Relaxed structures: FeTe2

Films of FeTe2 with (001) faces were cut to different thicknesses. Each has the bulk's composition, and bare surfaces. The in-plane lattice was held at the bulk's, and all atoms relaxed.

The (001) surface of FeTe2 (Pnnm), 3.8 Å film, spin-polarized, relaxed in PBEsol (VASP):
6
Lattice="5.1744 0 0 0 6.1616 0 0 0 14.9169" pbc="T T F"
Te 3.589 1.178 6.24
Te 1.585 4.984 6.24
Fe 2.587 3.081 7.336
Fe 0 0 7.581
Te 1.002 1.903 8.677
Te 4.172 4.259 8.677

The (001) surface of FeTe2 (Pnnm), 5.8 Å film, spin-polarized, relaxed in PBEsol (VASP) (doubtful):
9
Lattice="5.1744 0 0 0 6.1616 0 0 0 16.8339" pbc="T T F"
Te 3.702 0.92 6.48
Te 1.473 5.242 6.48
Fe 2.587 3.081 6.86
Fe 0 0 8.417
Te 1.047 2.131 8.417
Te 4.127 4.031 8.417
Fe 2.587 3.081 9.974
Te 3.702 0.92 10.353
Te 1.473 5.242 10.353

The (001) surface of FeTe2 (Pnnm), 7.7 Å film, spin-polarized, relaxed in PBEsol (VASP):
12
Lattice="5.1744 0 0 0 6.1616 0 0 0 18.7508" pbc="T T F"
Te 3.72 0.92 6.508
Te 1.454 5.242 6.508
Fe 2.587 3.081 6.866
Fe 0 0 8.478
Te 1.081 2.17 8.503
Te 4.093 3.991 8.503
Te 3.668 0.911 10.248
Te 1.506 5.251 10.248
Fe 2.587 3.081 10.273
Fe 0 0 11.885
Te 1.133 2.161 12.243
Te 4.041 4.001 12.243

The (001) surface of FeTe2 (Pnnm), 9.6 Å film, spin-polarized, relaxed in PBEsol (VASP):
15
Lattice="5.1744 0 0 0 6.1616 0 0 0 20.6678" pbc="T T F"
Te 3.725 0.924 6.493
Te 1.449 5.237 6.493
Fe 2.587 3.081 6.846
Fe 0 0 8.441
Te 1.1 2.166 8.507
Te 4.075 3.996 8.507
Te 3.748 0.853 10.334
Fe 2.587 3.081 10.334
Te 1.426 5.309 10.334
Fe 0 0 12.227
Te 1.1 2.166 12.161
Te 4.075 3.996 12.161
Fe 2.587 3.081 13.822
Te 3.725 0.924 14.175
Te 1.449 5.237 14.175
